Crystal record: Zr3Hf5Si8 (Pm)

Zr3Hf5Si8 was built from Zr3Ti5Si8 (Pm; itself made from TiSi by substitution) by replacing Ti by Hf.

The geometry is from r2SCAN (VASP, 450 eV cutoff) under symmetry constraints. Values from the machine-learned potential PET-MAD-S 1.6 follow a separate relaxation.

Computing times, on virtual CPUs of a shared AMD EPYC server
Method | k-points | One run
r2SCAN (VASP) | 5×9×3 | not given
r2SCAN (GPAW) | 5×9×3 | 11 min on 8 CPUs
mBEEF (VASP) | 5×9×3 | not given
PET-MAD-S 1.6 | n/a | under 1 s on 1 CPU
One run is the wall time to compute the 16-atom cell from scratch, at fixed geometry with those k-points, plus any analysis of its bands, orbitals and charges, which differs between methods.

The density of states is a broadened average over interpolated bands, and can be 20% or more from the value at the Fermi level itself.

The crystal is monoclinic, Pm (No. 6), with a = 6.915 Å, b = 3.780 Å, c = 10.509 Å, β = 90.1°. Its sites are Si 1a (0.544, 0, 0.5692), 1b (0.456, 1/2, 0.9310), 1b (0.956, 1/2, 0.8184), 1a (0.040, 0, 0.6802), 1a (0.541, 0, 0.0685), 1b (0.457, 1/2, 0.4308), 1b (0.961, 1/2, 0.3203), 1a (0.046, 0, 0.1815); Hf 1a (0.675, 0, 0.8127), 1b (0.824, 1/2, 0.5628), 1a (0.175, 0, 0.9371), 1b (0.325, 1/2, 0.1871), 1a (0.177, 0, 0.4376); Zr 1b (0.323, 1/2, 0.6872), 1a (0.677, 0, 0.3131), 1b (0.825, 1/2, 0.0625).

At 0 K, PET-MAD-S 1.6 finds no imaginary vibration in a supercell of 32 atoms.

Formation energy (eV/atom): r2SCAN gives −0.902, PET-MAD-S 1.6 gives −0.908
Volume per atom (Å³): r2SCAN gives 17.17, PET-MAD-S 1.6 gives 17.21
Bulk modulus (GPa): PET-MAD-S 1.6 gives 136
Density of states within 0.4 eV of E_F (states/eV per atom): r2SCAN gives 0.27

It has no band gap in r2SCAN, and the states at the Fermi level are mainly Hf d and Zr d.